Relaxed structures: Cd3SSe2

In Cd3SSe2, every Cd atom was replaced by Mg, Zn or Hg. Each began in the structure of Cd3SSe2, and the atoms and the lattice relaxed within its symmetry.

Cd3SSe2 (P3m1), relaxed in r2SCAN+D3(BJ)-ATM (our DFT code):
{"group": "P3m1", "cell": {"a": 4.262, "c": 20.849}, "sites": [["Cd", "1a", 0, 0, 0.1622], ["Cd", "1a", 0, 0, 0.5046], ["Cd", "1a", 0, 0, 0.8332], ["Cd", "1c", "2/3", "1/3", 0.3334], ["Cd", "1c", "2/3", "1/3", 0.6758], ["Cd", "1c", "2/3", "1/3", 0.9908], ["S", "1a", 0, 0, 0.9552], ["S", "1c", "2/3", "1/3", 0.7976], ["Se", "1a", 0, 0, 0.2891], ["Se", "1a", 0, 0, 0.6315], ["Se", "1c", "2/3", "1/3", 0.118], ["Se", "1c", "2/3", "1/3", 0.4603]]}

Cd3SSe2 (P3m1), relaxed in r2SCAN-L (VASP):
{"group": "P3m1", "cell": {"a": 4.299, "c": 21.012}, "sites": [["Cd", "1a", 0, 0, 0.1619], ["Cd", "1a", 0, 0, 0.5047], ["Cd", "1a", 0, 0, 0.8333], ["Cd", "1c", "2/3", "1/3", 0.3333], ["Cd", "1c", "2/3", "1/3", 0.6762], ["Cd", "1c", "2/3", "1/3", 0.9903], ["S", "1a", 0, 0, 0.9552], ["S", "1c", "2/3", "1/3", 0.798], ["Se", "1a", 0, 0, 0.289], ["Se", "1a", 0, 0, 0.6318], ["Se", "1c", "2/3", "1/3", 0.1177], ["Se", "1c", "2/3", "1/3", 0.4604]]}

Cd3SSe2 (P3m1), relaxed in HSE06 (VASP):
{"group": "P3m1", "cell": {"a": 4.29, "c": 20.97}, "sites": [["Cd", "1a", 0, 0, 0.1623], ["Cd", "1a", 0, 0, 0.5043], ["Cd", "1a", 0, 0, 0.8333], ["Cd", "1c", "2/3", "1/3", "1/3"], ["Cd", "1c", "2/3", "1/3", 0.6754], ["Cd", "1c", "2/3", "1/3", 0.9911], ["S", "1a", 0, 0, 0.9553], ["S", "1c", "2/3", "1/3", 0.7973], ["Se", "1a", 0, 0, 0.2893], ["Se", "1a", 0, 0, 0.6313], ["Se", "1c", "2/3", "1/3", 0.1184], ["Se", "1c", "2/3", "1/3", 0.4603]]}

Cd3SSe2 (P3m1), relaxed in WC (SIESTA):
{"group": "P3m1", "cell": {"a": 4.235, "c": 20.647}, "sites": [["Cd", "1a", 0, 0, 0.1617], ["Cd", "1a", 0, 0, 0.5044], ["Cd", "1a", 0, 0, 0.8334], ["Cd", "1c", "2/3", "1/3", 0.333], ["Cd", "1c", "2/3", "1/3", 0.6763], ["Cd", "1c", "2/3", "1/3", 0.9902], ["S", "1a", 0, 0, 0.9556], ["S", "1c", "2/3", "1/3", 0.7982], ["Se", "1a", 0, 0, 0.289], ["Se", "1a", 0, 0, 0.6317], ["Se", "1c", "2/3", "1/3", 0.1179], ["Se", "1c", "2/3", "1/3", 0.4603]]}

Mg3SSe2 (P3m1), relaxed in LDA (VASP):
{"group": "P3m1", "cell": {"a": 4.114, "c": 19.818}, "sites": [["Mg", "1a", 0, 0, 0.1604], ["Mg", "1a", 0, 0, 0.5046], ["Mg", "1a", 0, 0, 0.8329], ["Mg", "1c", "2/3", "1/3", 0.3325], ["Mg", "1c", "2/3", "1/3", 0.6768], ["Mg", "1c", "2/3", "1/3", 0.9885], ["S", "1a", 0, 0, 0.9551], ["S", "1c", "2/3", "1/3", 0.7992], ["Se", "1a", 0, 0, 0.2894], ["Se", "1a", 0, 0, 0.6335], ["Se", "1c", "2/3", "1/3", 0.1174], ["Se", "1c", "2/3", "1/3", 0.4615]]}

Mg3SSe2 (P3m1), relaxed in r2SCAN+D3(BJ)-ATM (our DFT code):
{"group": "P3m1", "cell": {"a": 4.14, "c": 19.993}, "sites": [["Mg", "1a", 0, 0, 0.1609], ["Mg", "1a", 0, 0, 0.5045], ["Mg", "1a", 0, 0, 0.8329], ["Mg", "1c", "2/3", "1/3", 0.3327], ["Mg", "1c", "2/3", "1/3", 0.6764], ["Mg", "1c", "2/3", "1/3", 0.9891], ["S", "1a", 0, 0, 0.955], ["S", "1c", "2/3", "1/3", 0.7985], ["Se", "1a", 0, 0, 0.2895], ["Se", "1a", 0, 0, 0.6331], ["Se", "1c", "2/3", "1/3", 0.1178], ["Se", "1c", "2/3", "1/3", 0.4613]]}

Mg3SSe2 (P3m1), relaxed in r2SCAN-L (VASP):
{"group": "P3m1", "cell": {"a": 4.132, "c": 20.005}, "sites": [["Mg", "1a", 0, 0, 0.1607], ["Mg", "1a", 0, 0, 0.5049], ["Mg", "1a", 0, 0, 0.833], ["Mg", "1c", "2/3", "1/3", 0.3328], ["Mg", "1c", "2/3", "1/3", 0.6769], ["Mg", "1c", "2/3", "1/3", 0.9889], ["S", "1a", 0, 0, 0.9546], ["S", "1c", "2/3", "1/3", 0.7986], ["Se", "1a", 0, 0, 0.2893], ["Se", "1a", 0, 0, 0.6334], ["Se", "1c", "2/3", "1/3", 0.1174], ["Se", "1c", "2/3", "1/3", 0.4614]]}

Mg3SSe2 (P3m1), relaxed in HSE06 (VASP):
{"group": "P3m1", "cell": {"a": 4.156, "c": 20.057}, "sites": [["Mg", "1a", 0, 0, 0.1608], ["Mg", "1a", 0, 0, 0.5045], ["Mg", "1a", 0, 0, 0.833], ["Mg", "1c", "2/3", "1/3", 0.3326], ["Mg", "1c", "2/3", "1/3", 0.6765], ["Mg", "1c", "2/3", "1/3", 0.989], ["S", "1a", 0, 0, 0.9549], ["S", "1c", "2/3", "1/3", 0.7985], ["Se", "1a", 0, 0, 0.2895], ["Se", "1a", 0, 0, 0.6332], ["Se", "1c", "2/3", "1/3", 0.1178], ["Se", "1c", "2/3", "1/3", 0.4614]]}

Mg3SSe2 (P3m1), relaxed in WC (SIESTA):
{"group": "P3m1", "cell": {"a": 4.193, "c": 20.044}, "sites": [["Mg", "1a", 0, 0, 0.1599], ["Mg", "1a", 0, 0, 0.5044], ["Mg", "1a", 0, 0, 0.8326], ["Mg", "1c", "2/3", "1/3", 0.3321], ["Mg", "1c", "2/3", "1/3", 0.6766], ["Mg", "1c", "2/3", "1/3", 0.988], ["S", "1a", 0, 0, 0.9553], ["S", "1c", "2/3", "1/3", 0.7996], ["Se", "1a", 0, 0, 0.2896], ["Se", "1a", 0, 0, 0.6341], ["Se", "1c", "2/3", "1/3", 0.1175], ["Se", "1c", "2/3", "1/3", 0.4618]]}

Zn3SSe2 (P3m1), relaxed in r2SCAN+D3(BJ)-ATM (our DFT code):
{"group": "P3m1", "cell": {"a": 3.919, "c": 19.322}, "sites": [["S", "1a", 0, 0, 0.9546], ["S", "1c", "2/3", "1/3", 0.7966], ["Se", "1a", 0, 0, 0.2891], ["Se", "1a", 0, 0, 0.6311], ["Se", "1c", "2/3", "1/3", 0.1181], ["Se", "1c", "2/3", "1/3", 0.4601], ["Zn", "1a", 0, 0, 0.1627], ["Zn", "1a", 0, 0, 0.5048], ["Zn", "1a", 0, 0, 0.8337], ["Zn", "1c", "2/3", "1/3", 0.3337], ["Zn", "1c", "2/3", "1/3", 0.6761], ["Zn", "1c", "2/3", "1/3", 0.9912]]}

Zn3SSe2 (P3m1), relaxed in r2SCAN-L (VASP):
{"group": "P3m1", "cell": {"a": 3.945, "c": 19.466}, "sites": [["S", "1a", 0, 0, 0.9544], ["S", "1c", "2/3", "1/3", 0.7968], ["Se", "1a", 0, 0, 0.289], ["Se", "1a", 0, 0, 0.6313], ["Se", "1c", "2/3", "1/3", 0.1179], ["Se", "1c", "2/3", "1/3", 0.4602], ["Zn", "1a", 0, 0, 0.1626], ["Zn", "1a", 0, 0, 0.5048], ["Zn", "1a", 0, 0, 0.8336], ["Zn", "1c", "2/3", "1/3", 0.3337], ["Zn", "1c", "2/3", "1/3", 0.6765], ["Zn", "1c", "2/3", "1/3", 0.991]]}

Zn3SSe2 (P3m1), relaxed in HSE06 (VASP):
{"group": "P3m1", "cell": {"a": 3.962, "c": 19.496}, "sites": [["S", "1a", 0, 0, 0.9546], ["S", "1c", "2/3", "1/3", 0.7966], ["Se", "1a", 0, 0, 0.2892], ["Se", "1a", 0, 0, 0.6312], ["Se", "1c", "2/3", "1/3", 0.1183], ["Se", "1c", "2/3", "1/3", 0.4602], ["Zn", "1a", 0, 0, 0.1626], ["Zn", "1a", 0, 0, 0.5046], ["Zn", "1a", 0, 0, 0.8336], ["Zn", "1c", "2/3", "1/3", 0.3336], ["Zn", "1c", "2/3", "1/3", 0.6759], ["Zn", "1c", "2/3", "1/3", 0.9913]]}

Zn3SSe2 (P3m1), relaxed in WC (SIESTA):
{"group": "P3m1", "cell": {"a": 3.922, "c": 19.2}, "sites": [["S", "1a", 0, 0, 0.9551], ["S", "1c", "2/3", "1/3", 0.7977], ["Se", "1a", 0, 0, 0.2889], ["Se", "1a", 0, 0, 0.6316], ["Se", "1c", "2/3", "1/3", 0.1178], ["Se", "1c", "2/3", "1/3", 0.4602], ["Zn", "1a", 0, 0, 0.1619], ["Zn", "1a", 0, 0, 0.5045], ["Zn", "1a", 0, 0, 0.8338], ["Zn", "1c", "2/3", "1/3", 0.3332], ["Zn", "1c", "2/3", "1/3", 0.677], ["Zn", "1c", "2/3", "1/3", 0.9901]]}

Hg3SSe2 (P3m1), relaxed in LDA (VASP):
{"group": "P3m1", "cell": {"a": 4.241, "c": 20.832}, "sites": [["Hg", "1a", 0, 0, 0.1625], ["Hg", "1a", 0, 0, 0.5049], ["Hg", "1a", 0, 0, 0.833], ["Hg", "1c", "2/3", "1/3", 0.3337], ["Hg", "1c", "2/3", "1/3", 0.6761], ["Hg", "1c", "2/3", "1/3", 0.9906], ["S", "1a", 0, 0, 0.9554], ["S", "1c", "2/3", "1/3", 0.7975], ["Se", "1a", 0, 0, 0.2889], ["Se", "1a", 0, 0, 0.6311], ["Se", "1c", "2/3", "1/3", 0.1179], ["Se", "1c", "2/3", "1/3", 0.46]]}

Hg3SSe2 (P3m1), relaxed in r2SCAN+D3(BJ)-ATM (our DFT code):
{"group": "P3m1", "cell": {"a": 4.291, "c": 21.091}, "sites": [["Hg", "1a", 0, 0, 0.1625], ["Hg", "1a", 0, 0, 0.5049], ["Hg", "1a", 0, 0, 0.8331], ["Hg", "1c", "2/3", "1/3", 0.3338], ["Hg", "1c", "2/3", "1/3", 0.676], ["Hg", "1c", "2/3", "1/3", 0.9907], ["S", "1a", 0, 0, 0.9553], ["S", "1c", "2/3", "1/3", 0.7974], ["Se", "1a", 0, 0, 0.2889], ["Se", "1a", 0, 0, 0.6311], ["Se", "1c", "2/3", "1/3", 0.118], ["Se", "1c", "2/3", "1/3", 0.46]]}

Hg3SSe2 (P3m1), relaxed in r2SCAN-L (VASP):
{"group": "P3m1", "cell": {"a": 4.354, "c": 21.37}, "sites": [["Hg", "1a", 0, 0, 0.1621], ["Hg", "1a", 0, 0, 0.5051], ["Hg", "1a", 0, 0, 0.8331], ["Hg", "1c", "2/3", "1/3", 0.3336], ["Hg", "1c", "2/3", "1/3", 0.6763], ["Hg", "1c", "2/3", "1/3", 0.9903], ["S", "1a", 0, 0, 0.9552], ["S", "1c", "2/3", "1/3", 0.7978], ["Se", "1a", 0, 0, 0.2889], ["Se", "1a", 0, 0, 0.6314], ["Se", "1c", "2/3", "1/3", 0.1177], ["Se", "1c", "2/3", "1/3", 0.4602]]}

Hg3SSe2 (P3m1), relaxed in WC (SIESTA):
{"group": "P3m1", "cell": {"a": 4.302, "c": 20.434}, "sites": [["Hg", "1a", 0, 0, 0.1595], ["Hg", "1a", 0, 0, 0.5033], ["Hg", "1a", 0, 0, 0.8319], ["Hg", "1c", "2/3", "1/3", 0.3315], ["Hg", "1c", "2/3", "1/3", 0.6754], ["Hg", "1c", "2/3", "1/3", 0.9877], ["S", "1a", 0, 0, 0.9576], ["S", "1c", "2/3", "1/3", 0.8003], ["Se", "1a", 0, 0, 0.2901], ["Se", "1a", 0, 0, 0.6336], ["Se", "1c", "2/3", "1/3", 0.119], ["Se", "1c", "2/3", "1/3", 0.4618]]}

Hg3SSe2 (P3m1), held on the lattice of Cd3SSe2, relaxed in LDA (VASP):
{"group": "P3m1", "cell": {"a": 4.202, "c": 20.603}, "sites": [["Hg", "1a", 0, 0, 0.1623], ["Hg", "1a", 0, 0, 0.505], ["Hg", "1a", 0, 0, 0.8329], ["Hg", "1c", "2/3", "1/3", 0.3337], ["Hg", "1c", "2/3", "1/3", 0.6763], ["Hg", "1c", "2/3", "1/3", 0.9903], ["S", "1a", 0, 0, 0.9555], ["S", "1c", "2/3", "1/3", 0.798], ["Se", "1a", 0, 0, 0.2888], ["Se", "1a", 0, 0, 0.6313], ["Se", "1c", "2/3", "1/3", 0.1177], ["Se", "1c", "2/3", "1/3", 0.4601]]}

Hg3SSe2 (P3m1), held on the lattice of Cd3SSe2, relaxed in r2SCAN+D3(BJ)-ATM (our DFT code):
{"group": "P3m1", "cell": {"a": 4.262, "c": 20.85}, "sites": [["Hg", "1a", 0, 0, 0.1622], ["Hg", "1a", 0, 0, 0.5048], ["Hg", "1a", 0, 0, 0.8328], ["Hg", "1c", "2/3", "1/3", 0.3336], ["Hg", "1c", "2/3", "1/3", 0.676], ["Hg", "1c", "2/3", "1/3", 0.9903], ["S", "1a", 0, 0, 0.9556], ["S", "1c", "2/3", "1/3", 0.7979], ["Se", "1a", 0, 0, 0.289], ["Se", "1a", 0, 0, 0.6313], ["Se", "1c", "2/3", "1/3", 0.1179], ["Se", "1c", "2/3", "1/3", 0.4602]]}

Hg3SSe2 (P3m1), held on the lattice of Cd3SSe2, relaxed in r2SCAN-L (VASP):
{"group": "P3m1", "cell": {"a": 4.299, "c": 21.013}, "sites": [["Hg", "1a", 0, 0, 0.1619], ["Hg", "1a", 0, 0, 0.505], ["Hg", "1a", 0, 0, 0.8329], ["Hg", "1c", "2/3", "1/3", 0.3335], ["Hg", "1c", "2/3", "1/3", 0.6765], ["Hg", "1c", "2/3", "1/3", 0.9897], ["S", "1a", 0, 0, 0.9556], ["S", "1c", "2/3", "1/3", 0.7984], ["Se", "1a", 0, 0, 0.2888], ["Se", "1a", 0, 0, 0.6317], ["Se", "1c", "2/3", "1/3", 0.1175], ["Se", "1c", "2/3", "1/3", 0.4602]]}

Hg3SSe2 (P3m1), held on the lattice of Cd3SSe2, relaxed in HSE06 (VASP):
{"group": "P3m1", "cell": {"a": 4.29, "c": 20.97}, "sites": [["Hg", "1a", 0, 0, 0.1624], ["Hg", "1a", 0, 0, 0.5044], ["Hg", "1a", 0, 0, 0.833], ["Hg", "1c", "2/3", "1/3", 0.3335], ["Hg", "1c", "2/3", "1/3", 0.6753], ["Hg", "1c", "2/3", "1/3", 0.991], ["S", "1a", 0, 0, 0.9556], ["S", "1c", "2/3", "1/3", 0.7973], ["Se", "1a", 0, 0, 0.2893], ["Se", "1a", 0, 0, 0.6311], ["Se", "1c", "2/3", "1/3", 0.1186], ["Se", "1c", "2/3", "1/3", 0.4602]]}

Hg3SSe2 (P3m1), held on the lattice of Cd3SSe2, relaxed in WC (SIESTA):
{"group": "P3m1", "cell": {"a": 4.235, "c": 20.647}, "sites": [["Hg", "1a", 0, 0, 0.1609], ["Hg", "1a", 0, 0, 0.5046], ["Hg", "1a", 0, 0, 0.8329], ["Hg", "1c", "2/3", "1/3", 0.3328], ["Hg", "1c", "2/3", "1/3", 0.6766], ["Hg", "1c", "2/3", "1/3", 0.9888], ["S", "1a", 0, 0, 0.9564], ["S", "1c", "2/3", "1/3", 0.7992], ["Se", "1a", 0, 0, 0.2889], ["Se", "1a", 0, 0, 0.6323], ["Se", "1c", "2/3", "1/3", 0.1177], ["Se", "1c", "2/3", "1/3", 0.4606]]}
